HfTa3P4 (Pm-3m)

HfTa3P4 was built from HfZr3P4 (Pm-3m) by replacing Zr by Ta.

Method
We optimised the atoms and lattice with plane-wave r2SCAN in our DFT code, keeping the symmetry. For comparison we relaxed it with the hybrid HSE06 (our DFT code), PBEsol (our DFT code) and the machine-learned potential PET-OMAD-S.

Computing times, on virtual CPUs of a shared AMD EPYC server
Method | k-points | One run
r2SCAN (our DFT code) | 7×7×7 | 25 s on 1 CPU
r2SCAN (VASP) | 7×7×7 | not given
PBEsol (our DFT code) | 7×7×7 | 19 s on 1 CPU
r2SCAN-L (VASP) | 7×7×7 | not given
r2SCAN+rVV10+SOC (our DFT code) | 7×7×7 | 41 s on 1 CPU
HSE06 (our DFT code) | 6×6×6 | 28 s on 4 CPUs
PET-OMAD-S | n/a | under 1 s on 1 CPU
One run is the wall time to compute the 8-atom cell from scratch, at fixed geometry with those k-points, plus any analysis of its bands, orbitals and charges, which differs between methods.

A machine-learned potential finds that this structure, once disturbed, distorts and gains at least 169 meV per atom. The formation energy's elemental references include orthorhombic P. HSE06 tends to make a metal's bands too wide and its moments too large, so a GGA is often nearer to measurement. The density of states is a broadened average over interpolated bands, and can be 20% or more from the value at the Fermi level itself.

Structure
The crystal is cubic (Pm-3m). Its primitive cell in fractional coordinates:
a, b, c = 5.087, 5.087, 5.087 Å; α, β, γ = 90°, 90°, 90°
P 0.5 0.5 0.5
P 0.5 0 0
P 0 0.5 0
P 0 0 0.5
Ta 0 0.5 0.5
Ta 0.5 0 0.5
Ta 0.5 0.5 0
Hf 0 0 0

Properties
Formation energy (eV/atom): r2SCAN gives −0.679, HSE06 gives −0.703, PBEsol gives −0.679, PET-OMAD-S gives −0.687
Volume per atom (Å³): r2SCAN gives 16.45, HSE06 gives 16.28, PBEsol gives 16.11, PET-OMAD-S gives 16.13
Bulk modulus (GPa): HSE06 gives 190, PBEsol gives 186, PET-OMAD-S gives 186
Density of states at E_F (states/eV per atom): r2SCAN gives 0.68, HSE06 gives 0.46, PBEsol gives 0.69
Shear modulus (GPa): HSE06 gives 105, PET-OMAD-S gives 63
Debye temperature from elasticity (K): HSE06 gives 407, PET-OMAD-S gives 319

It has no band gap in r2SCAN, and the states at the Fermi level are mainly Ta d. It has none in HSE06 either. With 10×10×10 k-points in place of 7×7×7, r2SCAN gives a density of states at E_F of 0.55 states/eV per atom.

Stability
At 0 K, PBEsol finds it unstable, with imaginary vibration at the zone centre (down to 93i cm⁻¹).